Relaxed structures: ScInN2

Biaxial strain was applied to ScInN2 in the (0001) plane. Positive strain is tensile. Indices refer to the conventional cell of the ordered crystal (R-3m). On the cubic axes of the simpler crystal in which Sc and In aren't told apart, (0001) is of the type {111}. The atoms and the rest of the lattice relaxed, so that the only stress is the imposed one.

ScInN2 (R-3m), relaxed in PW91 (SIESTA):
{"group": "R-3m", "cell": {"a": 3.294, "c": 15.808}, "sites": [["In", "3a", 0, 0, 0], ["N", "6c", 0, 0, 0.2448], ["Sc", "3b", 0, 0, 0.5]]}

ScInN2 (R-3m), -1.6% biaxial strain in the (0001) plane, relaxed in PBEsol (our DFT code):
{"group": "R-3m", "cell": {"a": 3.197, "c": 15.693}, "sites": [["In", "3a", 0, 0, 0], ["N", "6c", 0, 0, 0.2457], ["Sc", "3b", 0, 0, 0.5]]}

ScInN2 (R-3m), -1.6% biaxial strain in the (0001) plane, relaxed in PW91 (SIESTA):
{"group": "R-3m", "cell": {"a": 3.241, "c": 15.941}, "sites": [["In", "3a", 0, 0, 0], ["N", "6c", 0, 0, 0.2449], ["Sc", "3b", 0, 0, 0.5]]}

ScInN2 (R-3m), -0.8% biaxial strain in the (0001) plane, relaxed in PBEsol (our DFT code):
{"group": "R-3m", "cell": {"a": 3.223, "c": 15.622}, "sites": [["In", "3a", 0, 0, 0], ["N", "6c", 0, 0, 0.2456], ["Sc", "3b", 0, 0, 0.5]]}

ScInN2 (R-3m), -0.8% biaxial strain in the (0001) plane, relaxed in PW91 (SIESTA):
{"group": "R-3m", "cell": {"a": 3.267, "c": 15.875}, "sites": [["In", "3a", 0, 0, 0], ["N", "6c", 0, 0, 0.2448], ["Sc", "3b", 0, 0, 0.5]]}

ScInN2 (R-3m), +0.8% biaxial strain in the (0001) plane, relaxed in PBEsol (our DFT code):
{"group": "R-3m", "cell": {"a": 3.274, "c": 15.481}, "sites": [["In", "3a", 0, 0, 0], ["N", "6c", 0, 0, 0.2455], ["Sc", "3b", 0, 0, 0.5]]}

ScInN2 (R-3m), +0.8% biaxial strain in the (0001) plane, relaxed in PW91 (SIESTA):
{"group": "R-3m", "cell": {"a": 3.32, "c": 15.743}, "sites": [["In", "3a", 0, 0, 0], ["N", "6c", 0, 0, 0.2447], ["Sc", "3b", 0, 0, 0.5]]}

ScInN2 (R-3m), +1.6% biaxial strain in the (0001) plane, relaxed in PBEsol (our DFT code):
{"group": "R-3m", "cell": {"a": 3.3, "c": 15.411}, "sites": [["In", "3a", 0, 0, 0], ["N", "6c", 0, 0, 0.2455], ["Sc", "3b", 0, 0, 0.5]]}

ScInN2 (R-3m), +1.6% biaxial strain in the (0001) plane, relaxed in r2SCAN (our DFT code):
{"group": "R-3m", "cell": {"a": 3.311, "c": 15.526}, "sites": [["In", "3a", 0, 0, 0], ["N", "6c", 0, 0, 0.2461], ["Sc", "3b", 0, 0, 0.5]]}

ScInN2 (R-3m), +1.6% biaxial strain in the (0001) plane, relaxed in PW91 (SIESTA):
{"group": "R-3m", "cell": {"a": 3.346, "c": 15.678}, "sites": [["In", "3a", 0, 0, 0], ["N", "6c", 0, 0, 0.2447], ["Sc", "3b", 0, 0, 0.5]]}

ScInN2 (R-3m), +1.6% biaxial strain in the (0001) plane, other dimensions held, relaxed in PBEsol (our DFT code):
{"group": "R-3m", "cell": {"a": 3.3, "c": 15.551}, "sites": [["In", "3a", 0, 0, 0], ["N", "6c", 0, 0, 0.2455], ["Sc", "3b", 0, 0, 0.5]]}

ScInN2 (R-3m), +1.6% biaxial strain in the (0001) plane, other dimensions held, relaxed in PW91 (SIESTA):
{"group": "R-3m", "cell": {"a": 3.346, "c": 15.809}, "sites": [["In", "3a", 0, 0, 0], ["N", "6c", 0, 0, 0.2447], ["Sc", "3b", 0, 0, 0.5]]}
